LaZnInGa2 (Imm2)

This crystal was modelled from LaAuInGa2 (Imm2) by replacing Au by Zn.

How was it computed?
Structure relaxed by r2SCAN in our DFT code. Relaxed separately: PBEsol (our DFT code).

Computing times, on virtual CPUs of a shared AMD EPYC server
Method | k-points | One run
r2SCAN (our DFT code) | 9×9×9 | 80 s on 1 CPU
PBEsol (our DFT code) | 9×9×9 | 50 s on 1 CPU
r2SCAN+SOC (our DFT code) | 9×9×9 | 85 s on 2 CPUs
HSE06 (our DFT code) | 7×7×7 | 53 s on 4 CPUs
One run is the wall time to compute the 5-atom cell from scratch, at fixed geometry with those k-points, plus any analysis of its bands, orbitals and charges, which differs between methods.

The plasma energy is the unscreened one, from the bands' slopes on the Fermi surface, which was sampled on a fine grid of its own, and not on the k-mesh. It is not the plasmon's energy, which is shifted by transitions between bands. Among metals that have been measured, Drude fits to optical data mostly come within 10% of such values for simple and noble metals. They are up to about 40% lower for transition metals and their compounds, and lower still for strongly correlated ones. The mean over directions is a root mean square. The resistivity is only the part that phonons cause in a perfect, ordered crystal, by the Boltzmann equation with harmonic phonons and no thermal expansion. In tests, half of 74 compounds measured 1.1 to 2 times r2SCAN's value, or 1.2 to 2.1 times PBEsol's, in part from their defects. A quarter measured more, carbides often several times as much, and a few about a third less than was computed. The mean over directions is the inverse of the mean conductivity, and is near a polycrystal's value.

What does the calculation predict?
Method | Formation energy (eV/atom) | Volume per atom (Å³) | Resistivity from phonons at 300 K (mean over directions), in μΩ cm | Drude plasma energy (mean over directions), in eV
r2SCAN | −0.533 | 21.49 | 22.4 | 3.66
PBEsol | −0.480 | 20.89 | 22.6 | 3.48

It has no band gap in r2SCAN. It has none in HSE06 either. Local-orbital BLYP in the program SIESTA disagrees on the volume per atom, giving 23.78 Å³.

What is known of its stability?
At 0 K, r2SCAN finds no imaginary vibration in a supercell of 135 atoms.

Where are the atoms?
The crystal is orthorhombic (Imm2). Its primitive cell in POSCAR format:
LaZnInGa2
1.0
-4.4234 0 0
0 4.4667 0
2.2117 -2.2333 -5.4389
Ga In La Zn
2 1 1 1
Direct
0.4046 0.4046 0.8092
0.2598 0.7598 0.5196
0.7585 0.2585 0.517
0.0088 0.0088 0.0176
0.627 0.627 0.2539